Relaxed structures: AuPt2Zn

Biaxial strain was applied to AuPt2Zn in the (001) plane. Positive strain is tensile. The atoms and the rest of the lattice relaxed, so that the only stress is the imposed one.

AuPt2Zn (I-4m2), relaxed in PBEsol (our DFT code):
{"group": "I-4m2", "cell": {"a": 3.99, "c": 7.616}, "sites": [["Au", "2b", 0, 0, 0.5], ["Pt", "2a", 0, 0, 0], ["Pt", "2d", 0, 0.5, 0.75], ["Zn", "2c", 0, 0.5, 0.25]]}

AuPt2Zn (I-4m2), relaxed in vdW-DF3-opt1 (Quantum ESPRESSO):
{"group": "I-4m2", "cell": {"a": 4.01, "c": 7.626}, "sites": [["Au", "2b", 0, 0, 0.5], ["Pt", "2a", 0, 0, 0], ["Pt", "2d", 0, 0.5, 0.75], ["Zn", "2c", 0, 0.5, 0.25]]}

AuPt2Zn (I-4m2), relaxed in r2SCAN+D3(BJ) (our DFT code):
{"group": "I-4m2", "cell": {"a": 3.996, "c": 7.611}, "sites": [["Au", "2b", 0, 0, 0.5], ["Pt", "2a", 0, 0, 0], ["Pt", "2d", 0, 0.5, 0.75], ["Zn", "2c", 0, 0.5, 0.25]]}

AuPt2Zn (I-4m2), -1% biaxial strain in the (001) plane, relaxed in r2SCAN (our DFT code):
{"group": "I-4m2", "cell": {"a": 3.977, "c": 7.775}, "sites": [["Au", "2b", 0, 0, 0.5], ["Pt", "2a", 0, 0, 0], ["Pt", "2d", 0, 0.5, 0.75], ["Zn", "2c", 0, 0.5, 0.25]]}

AuPt2Zn (I-4m2), -1% biaxial strain in the (001) plane, relaxed in PBEsol (our DFT code):
{"group": "I-4m2", "cell": {"a": 3.95, "c": 7.731}, "sites": [["Au", "2b", 0, 0, 0.5], ["Pt", "2a", 0, 0, 0], ["Pt", "2d", 0, 0.5, 0.75], ["Zn", "2c", 0, 0.5, 0.25]]}

AuPt2Zn (I-4m2), -1% biaxial strain in the (001) plane, relaxed in r2SCAN+D3(BJ) (our DFT code):
{"group": "I-4m2", "cell": {"a": 3.956, "c": 7.727}, "sites": [["Au", "2b", 0, 0, 0.5], ["Pt", "2a", 0, 0, 0], ["Pt", "2d", 0, 0.5, 0.75], ["Zn", "2c", 0, 0.5, 0.25]]}

AuPt2Zn (I-4m2), -2% biaxial strain in the (001) plane, relaxed in r2SCAN (our DFT code):
{"group": "I-4m2", "cell": {"a": 3.937, "c": 7.892}, "sites": [["Au", "2b", 0, 0, 0.5], ["Pt", "2a", 0, 0, 0], ["Pt", "2d", 0, 0.5, 0.75], ["Zn", "2c", 0, 0.5, 0.25]]}

AuPt2Zn (I-4m2), -2% biaxial strain in the (001) plane, relaxed in PBEsol (our DFT code):
{"group": "I-4m2", "cell": {"a": 3.911, "c": 7.848}, "sites": [["Au", "2b", 0, 0, 0.5], ["Pt", "2a", 0, 0, 0], ["Pt", "2d", 0, 0.5, 0.75], ["Zn", "2c", 0, 0.5, 0.25]]}

AuPt2Zn (I-4m2), -2% biaxial strain in the (001) plane, relaxed in r2SCAN+D3(BJ) (our DFT code):
{"group": "I-4m2", "cell": {"a": 3.916, "c": 7.844}, "sites": [["Au", "2b", 0, 0, 0.5], ["Pt", "2a", 0, 0, 0], ["Pt", "2d", 0, 0.5, 0.75], ["Zn", "2c", 0, 0.5, 0.25]]}

AuPt2Zn (I-4m2), -3% biaxial strain in the (001) plane, relaxed in r2SCAN (our DFT code):
{"group": "I-4m2", "cell": {"a": 3.896, "c": 8.016}, "sites": [["Au", "2b", 0, 0, 0.5], ["Pt", "2a", 0, 0, 0], ["Pt", "2d", 0, 0.5, 0.75], ["Zn", "2c", 0, 0.5, 0.25]]}

AuPt2Zn (I-4m2), -3% biaxial strain in the (001) plane, relaxed in PBEsol (our DFT code):
{"group": "I-4m2", "cell": {"a": 3.871, "c": 7.971}, "sites": [["Au", "2b", 0, 0, 0.5], ["Pt", "2a", 0, 0, 0], ["Pt", "2d", 0, 0.5, 0.75], ["Zn", "2c", 0, 0.5, 0.25]]}

AuPt2Zn (I-4m2), -3% biaxial strain in the (001) plane, relaxed in vdW-DF3-opt1 (Quantum ESPRESSO):
{"group": "I-4m2", "cell": {"a": 3.889, "c": 7.986}, "sites": [["Au", "2b", 0, 0, 0.5], ["Pt", "2a", 0, 0, 0], ["Pt", "2d", 0, 0.5, 0.75], ["Zn", "2c", 0, 0.5, 0.25]]}

AuPt2Zn (I-4m2), -3% biaxial strain in the (001) plane, relaxed in r2SCAN+D3(BJ) (our DFT code):
{"group": "I-4m2", "cell": {"a": 3.876, "c": 7.97}, "sites": [["Au", "2b", 0, 0, 0.5], ["Pt", "2a", 0, 0, 0], ["Pt", "2d", 0, 0.5, 0.75], ["Zn", "2c", 0, 0.5, 0.25]]}

AuPt2Zn (I-4m2), -3% biaxial strain in the (001) plane, relaxed in HSE06 (our DFT code):
{"group": "I-4m2", "cell": {"a": 3.909, "c": 7.983}, "sites": [["Au", "2b", 0, 0, 0.5], ["Pt", "2a", 0, 0, 0], ["Pt", "2d", 0, 0.5, 0.75], ["Zn", "2c", 0, 0.5, 0.25]]}

AuPt2Zn (I-4m2), -3% biaxial strain in the (001) plane, other dimensions held, relaxed in r2SCAN (our DFT code):
{"group": "I-4m2", "cell": {"a": 3.896, "c": 7.657}, "sites": [["Au", "2b", 0, 0, 0.5], ["Pt", "2a", 0, 0, 0], ["Pt", "2d", 0, 0.5, 0.75], ["Zn", "2c", 0, 0.5, 0.25]]}

AuPt2Zn (I-4m2), -3% biaxial strain in the (001) plane, other dimensions held, relaxed in PBEsol (our DFT code):
{"group": "I-4m2", "cell": {"a": 3.871, "c": 7.616}, "sites": [["Au", "2b", 0, 0, 0.5], ["Pt", "2a", 0, 0, 0], ["Pt", "2d", 0, 0.5, 0.75], ["Zn", "2c", 0, 0.5, 0.25]]}

AuPt2Zn (I-4m2), -3% biaxial strain in the (001) plane, other dimensions held, relaxed in r2SCAN+D3(BJ) (our DFT code):
{"group": "I-4m2", "cell": {"a": 3.876, "c": 7.611}, "sites": [["Au", "2b", 0, 0, 0.5], ["Pt", "2a", 0, 0, 0], ["Pt", "2d", 0, 0.5, 0.75], ["Zn", "2c", 0, 0.5, 0.25]]}
